Relaxed structures: CaSiO3

In CaSiO3, one Ca atom in 6 (site 1 of 3) was replaced by Sc, Sr or Bi. All runs used one cell of 30 atoms, in which the atoms and the lattice relaxed.

CaSiO3 (P-1), relaxed in HISS:
{"group": "P-1", "cell": {"a": 6.655, "b": 6.701, "c": 9.292, "alpha": 69.4, "beta": 83.64, "gamma": 75.7}, "sites": [["Ca", "2i", 0.077, 0.4179, 0.3369], ["Ca", "2i", 0.2376, 0.256, 0.0002], ["Ca", "2i", 0.4133, 0.7635, 0.3498], ["O", "2i", 0.0463, 0.7291, 0.4017], ["O", "2i", 0.1293, 0.5991, 0.0612], ["O", "2i", 0.1326, 0.0012, 0.8633], ["O", "2i", 0.1443, 0.1069, 0.2636], ["O", "2i", 0.2368, 0.9014, 0.6159], ["O", "2i", 0.2665, 0.4724, 0.7425], ["O", "2i", 0.3859, 0.8413, 0.0921], ["O", "2i", 0.4188, 0.3789, 0.4053], ["O", "2i", 0.4476, 0.6889, 0.8642], ["Si", "2i", 0.0379, 0.0231, 0.7], ["Si", "2i", 0.2691, 0.7722, 0.9841], ["Si", "2i", 0.3878, 0.6632, 0.706]]}

Sc substituting for Ca (site 1 of 3) in CaSiO3 (P-1), 1 in 6, spin-polarized, relaxed in r2SCAN:
30
Lattice="6.5862 -0.0201 -0.0083 1.5596 6.4743 -0.0821 1.0287 2.9576 8.602" pbc="T T T"
Ca 1.967 1.703 0.036
Si 5.183 1.487 0.075
O 1.858 4.108 0.516
O 3.995 5.798 0.779
O 4.193 2.399 1.081
O 7.368 6.851 1.079
O 5.966 4.106 2.199
O 1.293 1.594 2.333
Si 4.773 3.06 2.471
Si 8.071 7.248 2.534
Sc 1.468 3.791 2.837
Ca 4.219 6.099 3.022
O 5.365 1.758 3.33
O 3.628 3.733 3.373
O 1.791 5.96 3.406
O 7.408 3.413 5.033
O 5.469 5.656 5.071
O 3.728 7.582 5.191
Ca 4.907 3.329 5.509
Ca 7.709 5.623 5.647
Si 1.083 2.161 5.972
Si 4.388 6.314 6.05
O 7.84 7.873 6.212
O 3.273 5.217 6.386
O 1.82 2.57 7.414
O 4.993 7.025 7.412
O 5.244 3.637 7.712
O 7.356 5.356 8.041
Si 4.026 7.955 8.429
Ca 7.235 7.769 8.522

Sc substituting for Ca (site 1 of 3) in CaSiO3 (P-1), 1 in 6, spin-polarized, relaxed in PBEsol:
30
Lattice="6.5789 -0.0287 -0.007 1.5493 6.4366 -0.0685 1.0253 2.9574 8.5822" pbc="T T T"
Ca 1.96 1.676 0.04
Si 5.182 1.484 0.057
O 1.84 4.078 0.592
O 3.98 5.785 0.815
O 4.172 2.387 1.066
O 7.368 6.799 1.071
O 5.986 4.072 2.207
O 1.281 1.635 2.358
Si 4.758 3.043 2.463
Si 8.04 7.202 2.544
Sc 1.463 3.77 2.832
Ca 4.225 6.091 3.046
O 5.323 1.727 3.344
O 3.603 3.741 3.352
O 1.784 5.888 3.384
O 7.439 3.403 4.964
O 5.461 5.594 5.08
O 3.727 7.531 5.17
Ca 4.882 3.301 5.5
Ca 7.693 5.605 5.649
Si 1.095 2.163 5.938
Si 4.377 6.269 6.063
O 7.812 7.846 6.189
O 3.244 5.177 6.396
O 1.807 2.575 7.404
O 4.982 6.99 7.432
O 5.234 3.616 7.681
O 7.36 5.362 8.009
Si 4.004 7.923 8.448
Ca 7.22 7.746 8.509

Sc substituting for Ca (site 1 of 3) in CaSiO3 (P-1), 1 in 6, spin-polarized, relaxed in HSE06:
30
Lattice="6.6133 0.0001 -0.0136 1.5861 6.5125 -0.0692 1.0352 2.9953 8.6318" pbc="T T T"
Ca 1.98 1.728 0.035
Si 5.212 1.514 0.084
O 1.877 4.131 0.499
O 4.022 5.81 0.776
O 4.237 2.431 1.095
O 7.423 6.917 1.096
O 6 4.144 2.202
O 1.318 1.574 2.321
Si 4.823 3.088 2.484
Si 8.142 7.31 2.541
Sc 1.492 3.805 2.854
Ca 4.223 6.103 3.023
O 5.43 1.792 3.328
O 3.682 3.748 3.398
O 1.82 6.007 3.429
O 7.421 3.483 5.089
O 5.485 5.743 5.092
O 3.733 7.659 5.229
Ca 4.961 3.417 5.542
Ca 7.746 5.704 5.659
Si 1.074 2.198 6.009
Si 4.401 6.392 6.071
O 7.887 7.964 6.255
O 3.295 5.289 6.406
O 1.826 2.599 7.44
O 5.013 7.09 7.432
O 5.27 3.709 7.756
O 7.389 5.414 8.069
Si 4.055 8.016 8.456
Ca 7.281 7.84 8.563

Sc substituting for Ca (site 1 of 3) in CaSiO3 (P-1), 1 in 6, spin-polarized, relaxed in HISS:
30
Lattice="6.5898 0.0054 -0.0136 1.5857 6.485 -0.0689 1.0339 2.983 8.6022" pbc="T T T"
Ca 1.979 1.713 0.034
Si 5.196 1.51 0.083
O 1.876 4.116 0.499
O 4.004 5.79 0.772
O 4.231 2.424 1.092
O 5.826 0.416 1.162
O 5.971 4.136 2.189
O 1.316 1.567 2.317
Si 4.806 3.083 2.474
Si 8.125 7.283 2.534
Sc 1.488 3.792 2.844
Ca 4.232 6.089 3.015
O 5.421 1.796 3.307
O 3.677 3.738 3.388
O 1.824 5.984 3.417
O 7.397 3.472 5.07
O 5.471 5.722 5.078
O 3.719 7.621 5.22
Ca 4.932 3.399 5.519
Ca 7.724 5.684 5.645
Si 1.067 2.19 5.986
Si 4.392 6.363 6.052
O 7.864 7.938 6.228
O 3.294 5.264 6.385
O 1.812 2.58 7.413
O 4.991 7.061 7.409
O 5.258 3.696 7.732
O 7.364 5.394 8.04
Si 4.043 7.984 8.429
Ca 7.257 7.813 8.531

Sr substituting for Ca (site 1 of 3) in CaSiO3 (P-1), 1 in 6, relaxed in r2SCAN:
30
Lattice="6.7316 0.0588 -0.0538 1.671 6.5703 0.1406 1.028 3.3195 8.8619" pbc="T T T"
Ca 6.345 4.898 0.073
Si 5.29 1.609 0.194
O 1.907 4.049 0.539
O 4.101 5.687 0.862
O 4.454 2.533 1.317
O 7.653 7.018 1.332
O 1.558 1.378 2.197
O 6.133 4.382 2.316
Si 5.137 3.175 2.679
Si 8.541 7.36 2.692
Sr 1.66 3.668 3.139
Ca 4.521 6.075 3.064
O 5.99 1.936 3.362
O 4.065 3.741 3.73
O 2.052 6.037 3.684
O 5.464 6.265 5.248
O 7.331 3.991 5.419
O 3.577 8.159 5.553
Ca 4.964 3.913 5.885
Ca 7.79 6.221 5.857
Si 4.338 6.847 6.237
Si 0.899 2.587 6.279
O 3.281 5.67 6.556
O 7.915 8.452 6.672
O 4.987 7.431 7.64
O 1.736 2.912 7.671
O 5.247 4.167 8.147
O 7.445 5.806 8.324
Ca 2.988 4.984 8.791
Si 4.087 8.28 8.77

Sr substituting for Ca (site 1 of 3) in CaSiO3 (P-1), 1 in 6, relaxed in PBEsol:
30
Lattice="6.7149 0.0649 -0.0495 1.6731 6.5577 0.1417 1.034 3.3139 8.8394" pbc="T T T"
Ca 6.333 4.893 0.076
Si 5.281 1.613 0.185
O 1.894 4.035 0.551
O 4.107 5.683 0.874
O 4.431 2.54 1.307
O 7.64 6.998 1.329
O 1.569 1.384 2.193
O 6.131 4.392 2.312
Si 5.124 3.181 2.672
Si 8.531 7.352 2.692
Sr 1.655 3.665 3.131
Ca 4.507 6.061 3.066
O 5.971 1.937 3.372
O 4.047 3.755 3.726
O 2.064 6.016 3.685
O 5.469 6.236 5.234
O 7.313 3.997 5.399
O 3.589 8.147 5.526
Ca 4.967 3.914 5.865
Ca 7.784 6.211 5.851
Si 4.34 6.828 6.226
Si 0.901 2.581 6.262
O 3.273 5.65 6.546
O 7.896 8.435 6.66
O 5.002 7.413 7.631
O 1.74 2.92 7.659
O 5.237 4.159 8.115
O 7.451 5.809 8.296
Ca 2.993 4.98 8.773
Si 4.09 8.264 8.761

Sr substituting for Ca (site 1 of 3) in CaSiO3 (P-1), 1 in 6, relaxed in HSE06:
30
Lattice="6.759 0.0749 -0.0476 1.6934 6.6022 0.1407 1.0483 3.3337 8.8734" pbc="T T T"
Ca 6.394 4.931 0.084
Si 5.321 1.64 0.202
O 1.934 4.075 0.547
O 4.134 5.709 0.849
O 4.493 2.565 1.326
O 7.709 7.085 1.338
O 1.565 1.384 2.202
O 6.17 4.408 2.327
Si 5.174 3.201 2.687
Si 8.594 7.419 2.697
Sr 1.682 3.693 3.14
Ca 4.535 6.094 3.063
O 6.025 1.963 3.367
O 4.099 3.765 3.736
O 2.064 6.072 3.674
O 5.491 6.296 5.258
O 7.387 4.013 5.441
O 3.607 8.188 5.567
Ca 5.017 3.953 5.899
Ca 7.837 6.259 5.873
Si 4.366 6.878 6.248
Si 0.915 2.589 6.292
O 3.31 5.703 6.566
O 7.977 8.51 6.69
O 5.016 7.459 7.647
O 1.751 2.908 7.682
O 5.295 4.217 8.17
O 7.497 5.848 8.343
Ca 3.019 5.02 8.804
Si 4.132 8.316 8.778

Sr substituting for Ca (site 1 of 3) in CaSiO3 (P-1), 1 in 6, relaxed in HISS:
30
Lattice="6.7328 0.0737 -0.0543 1.6858 6.5738 0.1357 1.0347 3.3157 8.8404" pbc="T T T"
Ca 6.362 4.913 0.069
Si 5.304 1.629 0.191
O 1.925 4.059 0.544
O 4.106 5.692 0.842
O 4.485 2.554 1.308
O 7.689 7.063 1.323
O 1.56 1.38 2.201
O 6.137 4.394 2.307
Si 5.15 3.191 2.665
Si 8.563 7.39 2.681
Sr 1.67 3.685 3.124
Ca 4.526 6.076 3.051
O 6.003 1.962 3.337
O 4.08 3.749 3.708
O 2.054 6.053 3.662
O 5.463 6.265 5.242
O 7.349 3.986 5.408
O 3.582 8.141 5.552
Ca 7.8 6.222 5.845
Ca 4.98 3.923 5.868
Si 4.344 6.841 6.225
Si 0.9 2.573 6.263
O 3.297 5.669 6.542
O 7.935 8.47 6.648
O 4.979 7.423 7.621
O 1.726 2.883 7.651
O 5.272 4.184 8.135
O 7.456 5.814 8.298
Si 4.101 8.278 8.746
Ca 3 4.985 8.773

Bi substituting for Ca (site 1 of 3) in CaSiO3 (P-1), 1 in 6, spin-polarized, relaxed in r2SCAN:
30
Lattice="6.6894 0.0152 -0.2078 1.6157 6.5268 0.0799 0.7989 3.2644 8.9962" pbc="T T T"
Si 5.22 1.523 0.081
O 1.81 3.981 0.16
O 4.006 5.557 0.839
O 7.566 6.891 1.145
O 4.425 2.474 1.221
O 1.524 1.37 2.246
O 6.19 4.23 2.213
Si 8.415 7.236 2.522
Si 5.12 3.073 2.594
Ca 4.505 6.028 2.991
Bi 1.723 3.719 3.086
O 5.85 1.767 3.279
O 4.079 3.714 3.642
O 1.97 5.947 3.683
O 5.2 6.276 5.212
O 6.952 3.986 5.49
O 3.235 8.081 5.632
Ca 7.537 6.154 5.801
Ca 4.666 3.845 5.938
Si 4.086 6.802 6.247
Si 0.656 2.6 6.409
O 3.081 5.582 6.592
O 7.584 8.363 6.624
O 4.791 7.409 7.625
O 1.583 2.934 7.759
O 4.911 4.021 8.227
O 7.115 5.656 8.3
Si 3.821 8.194 8.752
Ca 2.699 4.916 8.855
Ca 7.038 8.03 8.856

Bi substituting for Ca (site 1 of 3) in CaSiO3 (P-1), 1 in 6, spin-polarized, relaxed in HSE06:
30
Lattice="6.7078 0.026 -0.198 1.6304 6.5515 0.0695 0.8202 3.2588 9.0177" pbc="T T T"
Si 5.235 1.546 0.093
O 1.834 4.004 0.162
O 4.041 5.563 0.824
O 7.583 6.937 1.146
O 4.446 2.496 1.231
O 6.222 4.233 2.224
O 1.511 1.369 2.252
Si 8.435 7.273 2.52
Si 5.139 3.089 2.603
Ca 4.513 6.052 2.983
Bi 1.724 3.733 3.087
O 5.859 1.78 3.286
O 4.097 3.736 3.646
O 1.962 5.96 3.655
O 5.226 6.291 5.215
O 7.003 3.99 5.538
O 3.278 8.103 5.646
Ca 7.574 6.165 5.824
Ca 4.717 3.865 5.954
Si 4.117 6.818 6.255
Si 0.685 2.59 6.439
O 3.111 5.601 6.597
O 7.647 8.387 6.646
O 4.824 7.412 7.633
O 1.615 2.916 7.786
O 4.95 4.049 8.251
O 7.158 5.669 8.343
Si 3.868 8.202 8.764
Ca 2.725 4.93 8.87
Ca 7.097 8.048 8.881

Bi substituting for Ca (site 1 of 3) in CaSiO3 (P-1), 1 in 6, spin-polarized, relaxed in HISS:
30
Lattice="6.6857 0.0282 -0.2084 1.627 6.526 0.0665 0.8034 3.2461 8.9799" pbc="T T T"
Si 5.217 1.539 0.079
O 1.829 3.988 0.151
O 4.024 5.538 0.818
O 7.559 6.914 1.128
O 4.446 2.492 1.215
O 1.507 1.353 2.238
O 6.207 4.221 2.212
Si 8.413 7.241 2.495
Si 5.128 3.083 2.584
Ca 4.508 6.03 2.969
Bi 1.723 3.721 3.078
O 5.85 1.778 3.254
O 4.09 3.724 3.62
O 1.951 5.932 3.636
O 5.197 6.272 5.193
O 6.97 3.977 5.5
O 3.248 8.069 5.624
Ca 7.533 6.148 5.792
Ca 4.682 3.845 5.92
Si 4.09 6.792 6.223
Si 0.666 2.584 6.41
O 3.089 5.583 6.562
O 7.609 8.366 6.607
O 4.788 7.386 7.596
O 1.592 2.903 7.752
O 4.914 4.032 8.213
O 7.115 5.642 8.289
Si 3.839 8.171 8.725
Ca 2.708 4.912 8.83
Ca 7.055 8.018 8.837
